Computed properties of Na2SrSnS4 (I-42m)

Na2SrSnS4 was built from Li2SrSnS4 (I-42m) by replacing Li by Na.

VASP relaxed the cell in PBEsol, with PBE PAW potentials (Na_pv, S, Sr_sv, Sn_d), a 520 eV cutoff, Gaussian smearing of 0.02 eV. A copy was also relaxed with the machine-learned potential PET-MAD-S 1.6 and PBE+D3(BJ) (GPAW).

Computing times, on virtual CPUs of a shared server
Method | k-points | One run
PBEsol (VASP) | 5×5×5 | not given
PBE+D3(BJ) (GPAW) | 5×5×5 | 2.4 min on 2 CPUs
PET-MAD-S 1.6 | n/a | under 1 s on 1 CPU
One run is the wall time to compute the 8-atom cell from scratch, at fixed geometry with those k-points, plus any analysis of its bands, orbitals and charges, which differs between methods.

The formation energy's elemental references include the S8 molecule.

The crystal is tetragonal, I-42m (No. 121), with a = 7.287 Å, c = 7.503 Å. Its sites are Na 4d (0, 1/2, 1/4); S 8i (0.310, 0.310, 0.314); Sr 2b (0, 0, 1/2); Sn 2a (0, 0, 0).

At 0 K, PBEsol finds a vibration that is very soft or unstable.

Band gap (eV): PBEsol gives 2.34, PBE+D3(BJ) gives 2.42
Formation energy (eV/atom): PBEsol gives −1.152, PET-MAD-S 1.6 gives −1.371, PBE+D3(BJ) gives −1.282
Volume per atom (Å³): PBEsol gives 24.90, PET-MAD-S 1.6 gives 25.39, PBE+D3(BJ) gives 24.66
Harmonic-mean electron mass (m_e): PBEsol gives 0.305, PBE+D3(BJ) gives 0.334
Harmonic-mean hole mass (m_e): PBEsol gives 1.23, PBE+D3(BJ) gives 1.25
Mean electronic permittivity: PBEsol gives 4.73

In PBEsol the gap is indirect; the valence edge is mainly S p; the conduction edge is mainly S s, S p and Sn s.